Relaxed structures: Y2Al5BN8

In Y2Al5BN8 at 9 GPa, every Al atom was replaced by Sc or Ga. Each began in the structure of Y2Al5BN8, and the atoms and the lattice relaxed at 9 GPa within its symmetry.

Y2Sc5BN8 (P3m1), at 9 GPa, relaxed in PBE (VASP):
{"group": "P3m1", "cell": {"a": 3.642, "c": 18.775}, "sites": [["B", "1a", 0, 0, 0.1471], ["N", "1a", 0, 0, 0.2227], ["N", "1a", 0, 0, 0.4654], ["N", "1a", 0, 0, 0.7313], ["N", "1a", 0, 0, 0.9721], ["N", "1c", "2/3", "1/3", 0.1209], ["N", "1c", "2/3", "1/3", 0.3442], ["N", "1c", "2/3", "1/3", 0.6094], ["N", "1c", "2/3", "1/3", 0.8518], ["Sc", "1a", 0, 0, 0.3549], ["Sc", "1a", 0, 0, 0.6217], ["Sc", "1a", 0, 0, 0.8622], ["Sc", "1c", "2/3", "1/3", 0.2309], ["Sc", "1c", "2/3", "1/3", 0.7414], ["Y", "1c", "2/3", "1/3", 0.4863], ["Y", "1c", "2/3", "1/3", 0.9976]]}

Y2Ga5BN8 (P3m1), at 9 GPa, relaxed in PBE (VASP):
{"group": "P3m1", "cell": {"a": 3.226, "c": 21.202}, "sites": [["B", "1a", 0, 0, 0.1411], ["Ga", "1a", 0, 0, 0.3595], ["Ga", "1a", 0, 0, 0.6338], ["Ga", "1a", 0, 0, 0.8746], ["Ga", "1c", "2/3", "1/3", 0.2385], ["Ga", "1c", "2/3", "1/3", 0.7541], ["N", "1a", 0, 0, 0.2114], ["N", "1a", 0, 0, 0.4497], ["N", "1a", 0, 0, 0.7253], ["N", "1a", 0, 0, 0.9648], ["N", "1c", "2/3", "1/3", 0.1189], ["N", "1c", "2/3", "1/3", 0.3305], ["N", "1c", "2/3", "1/3", 0.6036], ["N", "1c", "2/3", "1/3", 0.8457], ["Y", "1c", "2/3", "1/3", 0.0118], ["Y", "1c", "2/3", "1/3", 0.4967]]}
